Relaxed structures: BiSbSe2Te

In a sheet of BiSbSe2Te, one Sb atom in 7 was replaced by Si, Hf or Pb. All runs used one cell of 35 atoms, in which the atoms and the in-plane lattice relaxed.

A sheet of BiSbSe2Te, relaxed in r2SCAN:
35
Lattice="-10.4657 3.6254 0 2.0931 -10.8763 0 0 0 20.0203" pbc="T T F"
Se -2.093 -8.459 6.506
Se -8.373 -4.834 6.506
Se -4.186 -4.834 6.506
Se 0 -4.834 6.506
Se -6.279 -1.208 6.506
Se -2.093 -1.208 6.506
Se -8.373 2.417 6.506
Bi 0 -9.668 8.032
Bi -6.279 -6.042 8.032
Bi -2.093 -6.042 8.032
Bi -8.373 -2.417 8.032
Bi -4.186 -2.417 8.032
Bi 0 -2.417 8.032
Bi -6.279 1.208 8.032
Se -4.186 -7.251 9.973
Se 0 -7.251 9.973
Se -6.279 -3.625 9.973
Se -2.093 -3.625 9.973
Se -8.373 0 9.973
Se -4.186 0 9.973
Se 0 0 9.973
Sb -2.093 -8.459 11.789
Sb -8.373 -4.834 11.789
Sb -4.186 -4.834 11.789
Sb 0 -4.834 11.789
Sb -6.279 -1.208 11.789
Sb -2.093 -1.208 11.789
Sb -8.373 2.417 11.789
Te 0 -9.668 13.528
Te -6.279 -6.042 13.528
Te -2.093 -6.042 13.528
Te -8.373 -2.417 13.528
Te -4.186 -2.417 13.528
Te 0 -2.417 13.528
Te -6.279 1.208 13.528

A sheet of BiSbSe2Te, relaxed in LDA:
35
Lattice="-10.2612 3.5546 0 2.0522 -10.6638 0 0 0 20.0203" pbc="T T F"
Se -2.052 -8.294 6.537
Se -8.209 -4.739 6.537
Se -4.104 -4.739 6.537
Se 0 -4.739 6.537
Se -6.157 -1.185 6.537
Se -2.052 -1.185 6.537
Se -8.209 2.37 6.537
Bi 0 -9.479 8.07
Bi -6.157 -5.924 8.07
Bi -2.052 -5.924 8.07
Bi -8.209 -2.37 8.07
Bi -4.104 -2.37 8.07
Bi 0 -2.37 8.07
Bi -6.157 1.185 8.07
Se -4.104 -7.109 9.979
Se 0 -7.109 9.979
Se -6.157 -3.555 9.979
Se -2.052 -3.555 9.979
Se -8.209 0 9.979
Se -4.104 0 9.979
Se 0 0 9.979
Sb -2.052 -8.294 11.75
Sb -8.209 -4.739 11.75
Sb -4.104 -4.739 11.75
Sb 0 -4.739 11.75
Sb -6.157 -1.185 11.75
Sb -2.052 -1.185 11.75
Sb -8.209 2.37 11.75
Te 0 -9.479 13.492
Te -6.157 -5.924 13.492
Te -2.052 -5.924 13.492
Te -8.209 -2.37 13.492
Te -4.104 -2.37 13.492
Te 0 -2.37 13.492
Te -6.157 1.185 13.492

Si substituting for Sb in a sheet of BiSbSe2Te, 1 in 7, spin-polarized, relaxed in r2SCAN:
35
Lattice="-10.409 3.6058 0 2.0818 -10.8174 0 0 0 20.0203" pbc="T T F"
Se -2.078 -8.399 6.502
Se -8.327 -4.808 6.479
Se -4.118 -4.834 6.526
Se 0 -4.755 6.526
Se -6.235 -1.212 6.502
Se -2.128 -1.228 6.526
Se -8.342 2.4 6.502
Bi -0.005 -9.601 8.036
Bi -6.256 -6.021 8.036
Bi -8.312 -2.407 8.036
Bi -6.245 1.202 8.038
Bi -2.089 -6.005 8.065
Bi -4.156 -2.4 8.065
Bi 0 -2.412 8.065
Se -4.163 -7.204 9.961
Se -2.082 -3.606 9.962
Se -8.334 -0.003 9.961
Se -4.157 -0.004 9.961
Se 0.165 -7.315 10.077
Se -8.32 -7.018 10.077
Se -6.417 -3.697 10.077
Si -8.327 -4.808 11.642
Sb -2.051 -8.418 11.814
Sb -4.2 -4.802 11.799
Sb 0.013 -4.842 11.799
Sb -6.264 -1.226 11.814
Sb -2.058 -1.173 11.799
Sb -8.339 2.433 11.814
Te 0.182 -9.515 13.383
Te -6.423 -5.902 13.383
Te -8.331 -2.612 13.383
Te -2.101 -6.015 13.543
Te -4.159 -2.385 13.543
Te 0.014 -2.418 13.543
Te -6.245 1.202 13.554

Si substituting for Sb in a sheet of BiSbSe2Te, 1 in 7, spin-polarized, relaxed in LDA:
35
Lattice="-10.2039 3.5347 0 2.0408 -10.6042 0 0 0 20.0203" pbc="T T F"
Se -2.036 -8.232 6.531
Se -8.163 -4.713 6.51
Se -6.111 -1.19 6.531
Se -8.179 2.352 6.531
Se -4.034 -4.735 6.565
Se -0.005 -4.661 6.565
Se -2.084 -1.209 6.565
Bi -0.006 -9.422 8.065
Bi -6.122 -5.898 8.065
Bi -2.018 -5.899 8.116
Bi -8.157 -2.353 8.065
Bi -4.1 -2.372 8.116
Bi -0.004 -2.332 8.116
Bi -6.122 1.178 8.077
Se -4.074 -7.069 9.977
Se -2.041 -3.535 9.998
Se -8.167 0.007 9.977
Se -4.085 -0.007 9.977
Se 0.149 -7.161 10.063
Se -8.159 -6.894 10.063
Se -6.276 -3.618 10.063
Si -8.163 -4.713 11.604
Sb -2.013 -8.251 11.768
Sb -4.116 -4.704 11.765
Sb 0.01 -4.747 11.765
Sb -6.139 -1.201 11.768
Sb -2.016 -1.153 11.765
Sb -8.175 2.382 11.768
Te 0.217 -9.301 13.343
Te -6.339 -5.766 13.343
Te -8.163 -2.607 13.343
Te -2.068 -5.892 13.505
Te 0.014 -2.379 13.505
Te -4.069 -2.333 13.505
Te -6.122 1.178 13.51

Hf substituting for Sb in a sheet of BiSbSe2Te, 1 in 7, relaxed in r2SCAN:
35
Lattice="-10.5345 3.6493 0 2.1069 -10.9478 0 0 0 20.0203" pbc="T T F"
Se -8.428 -4.866 6.519
Se -2.103 -8.51 6.552
Se -4.164 -4.897 6.551
Se 0.002 -4.807 6.551
Se -6.319 -1.223 6.552
Se -2.159 -1.244 6.551
Se -8.434 2.434 6.552
Bi -0.026 -9.715 8.019
Bi -6.322 -6.113 8.019
Bi -8.4 -2.418 8.019
Bi -2.164 -6.06 8.068
Bi 0.009 -2.493 8.068
Bi -4.166 -2.395 8.068
Bi -6.321 1.216 8.08
Se -4.205 -7.291 9.961
Se -2.107 -3.649 9.969
Se -8.438 0.004 9.961
Se -4.212 -0.011 9.961
Se 0.16 -7.413 10.073
Se -8.408 -7.103 10.073
Se -6.5 -3.73 10.073
Hf -8.428 -4.866 11.483
Sb -2.095 -8.532 11.826
Sb -4.197 -4.911 11.812
Sb 0.031 -4.829 11.812
Sb -6.341 -1.219 11.826
Sb -2.155 -1.208 11.812
Sb -8.419 2.452 11.826
Te 0.132 -9.656 13.383
Te -6.452 -6.006 13.383
Te -8.428 -2.584 13.383
Te -2.119 -6.08 13.499
Te -4.206 -2.423 13.499
Te 0.005 -2.444 13.499
Te -6.321 1.216 13.512

Hf substituting for Sb in a sheet of BiSbSe2Te, 1 in 7, relaxed in LDA:
35
Lattice="-10.3099 3.5715 0 2.062 -10.7144 0 0 0 20.0203" pbc="T T F"
Se -2.06 -8.323 6.573
Se -8.248 -4.762 6.552
Se -4.078 -4.785 6.583
Se -0.004 -4.71 6.583
Se -6.178 -1.198 6.573
Se -2.105 -1.219 6.583
Se -8.258 2.377 6.573
Bi -0.022 -9.518 8.058
Bi -6.181 -5.974 8.058
Bi -2.087 -5.941 8.109
Bi -8.232 -2.365 8.058
Bi -4.102 -2.365 8.109
Bi 0.003 -2.408 8.109
Bi -6.186 1.19 8.109
Se -4.115 -7.147 9.977
Se -2.062 -3.571 9.996
Se -8.249 0.009 9.977
Se -4.131 -0.006 9.977
Se 0.138 -7.228 10.061
Se -8.243 -6.981 10.061
Se -6.328 -3.648 10.061
Hf -8.248 -4.762 11.469
Sb -2.056 -8.348 11.783
Sb -4.111 -4.8 11.776
Sb 0.026 -4.732 11.776
Sb -6.201 -1.188 11.783
Sb -2.101 -1.183 11.776
Sb -8.238 2.393 11.783
Te 0.156 -9.435 13.34
Te -6.341 -5.862 13.34
Te -8.249 -2.56 13.34
Te -2.062 -5.948 13.469
Te -4.12 -2.383 13.469
Te -0.004 -2.383 13.469
Te -6.186 1.19 13.475

Pb substituting for Sb in a sheet of BiSbSe2Te, 1 in 7, relaxed in r2SCAN:
35
Lattice="-10.4731 3.628 0 2.0946 -10.884 0 0 0 20.0203" pbc="T T F"
Se -2.1 -8.46 6.496
Se -0.003 -4.867 6.486
Se -8.379 -4.837 6.511
Se -4.213 -4.82 6.486
Se -6.276 -1.208 6.496
Se -2.068 -1.197 6.486
Se -8.381 2.411 6.496
Bi 0.007 -9.672 8.034
Bi -6.289 -6.042 8.034
Bi -2.087 -6.035 8.01
Bi -8.38 -2.426 8.034
Bi -4.183 -2.43 8.01
Bi -0.013 -2.418 8.01
Bi -6.284 1.209 8.006
Se -0.019 -7.224 9.929
Se -6.247 -3.628 9.929
Se -0.019 -0.032 9.929
Se -4.197 -7.274 9.985
Se -2.095 -3.628 9.965
Se -8.359 0.002 9.985
Se -4.201 0.015 9.985
Sb -2.078 -8.492 11.791
Sb -4.178 -4.874 11.812
Pb -8.379 -4.837 11.837
Sb 0.026 -4.809 11.812
Sb -6.315 -1.21 11.791
Sb -2.132 -1.201 11.812
Sb -8.364 2.446 11.791
Te -2.06 -6.044 13.521
Te -4.204 -2.45 13.521
Te -0.019 -2.39 13.521
Te -6.284 1.209 13.492
Te -0.15 -9.764 13.595
Te -6.131 -6.132 13.595
Te -8.381 -2.244 13.595

Pb substituting for Sb in a sheet of BiSbSe2Te, 1 in 7, relaxed in LDA:
35
Lattice="-10.2614 3.5547 0 2.0523 -10.664 0 0 0 20.0203" pbc="T T F"
Se -2.05 -8.288 6.527
Se 0.008 -4.768 6.516
Se -8.209 -4.74 6.545
Se -4.133 -4.732 6.516
Se -6.153 -1.19 6.527
Se -2.031 -1.164 6.516
Se -8.216 2.369 6.527
Bi -2.053 -5.916 8.046
Bi -4.096 -2.373 8.046
Bi -0.007 -2.375 8.046
Bi -6.157 1.185 8.045
Bi 0.005 -9.476 8.077
Bi -6.162 -5.921 8.077
Bi -8.21 -2.376 8.077
Se -0.019 -7.079 9.949
Se -6.121 -3.553 9.949
Se -0.017 -0.032 9.949
Se -4.098 -7.126 9.979
Se -2.052 -3.555 9.977
Se -8.198 0.014 9.979
Se -4.122 0.003 9.979
Sb -2.04 -8.307 11.752
Sb -4.099 -4.764 11.758
Pb -8.209 -4.74 11.843
Sb 0.019 -4.723 11.758
Sb -6.174 -1.189 11.752
Sb -2.076 -1.177 11.758
Sb -8.204 2.386 11.752
Te -2.025 -5.921 13.481
Te -4.115 -2.395 13.481
Te -0.017 -2.348 13.481
Te -6.157 1.185 13.464
Te -0.143 -9.565 13.555
Te -6.011 -6.005 13.555
Te -8.212 -2.203 13.555
